Relaxed structures: NbHfPt2S8

In NbHfPt2S8, every S atom was replaced by Se or Te. Each began in the structure of NbHfPt2S8, and the atoms and the lattice relaxed within its symmetry.

NbHfPt2Se8 (C2/m), relaxed in rVV10:
{"group": "C2/m", "cell": {"a": 24.184, "b": 3.726, "c": 6.474, "beta": 105.49}, "sites": [["Hf", "2a", 0, 0, 0], ["Nb", "2d", 0, 0.5, 0.5], ["Pt", "4i", 0.2498, 0, 0.2495], ["Se", "4i", 0.0689, 0, 0.7307], ["Se", "4i", 0.0692, 0.5, 0.2409], ["Se", "4i", 0.1913, 0.5, 0.0237], ["Se", "4i", 0.1917, 0, 0.5256]]}

NbHfPt2Te8 (C2/m), relaxed in rVV10:
{"group": "C2/m", "cell": {"a": 25.539, "b": 4.007, "c": 6.958, "beta": 105.79}, "sites": [["Hf", "2a", 0, 0, 0], ["Nb", "2d", 0, 0.5, 0.5], ["Pt", "4i", 0.2495, 0, 0.2501], ["Te", "4i", 0.0708, 0, 0.4089], ["Te", "4i", 0.0717, 0.5, 0.9005], ["Te", "4i", 0.1912, 0.5, 0.3596], ["Te", "4i", 0.1918, 0, 0.8577]]}

NbHfPt2Se8 (C2/m), held on the lattice of NbHfPt2S8, relaxed in r2SCAN+rVV10:
{"group": "C2/m", "cell": {"a": 23.124, "b": 3.513, "c": 6.106, "beta": 105.16}, "sites": [["Hf", "2a", 0, 0, 0], ["Nb", "2d", 0, 0.5, 0.5], ["Pt", "4i", 0.2496, 0, 0.2491], ["Se", "4i", 0.0727, 0, 0.7349], ["Se", "4i", 0.0732, 0.5, 0.244], ["Se", "4i", 0.1874, 0.5, 0.0197], ["Se", "4i", 0.1879, 0, 0.5224]]}

NbHfPt2Se8 (C2/m), held on the lattice of NbHfPt2S8, relaxed in rVV10:
{"group": "C2/m", "cell": {"a": 22.988, "b": 3.569, "c": 6.201, "beta": 105.55}, "sites": [["Hf", "2a", 0, 0, 0], ["Nb", "2d", 0, 0.5, 0.5], ["Pt", "4i", 0.2496, 0, 0.2489], ["Se", "4i", 0.0741, 0, 0.7364], ["Se", "4i", 0.0746, 0.5, 0.2455], ["Se", "4i", 0.1857, 0.5, 0.0177], ["Se", "4i", 0.1863, 0, 0.5208]]}
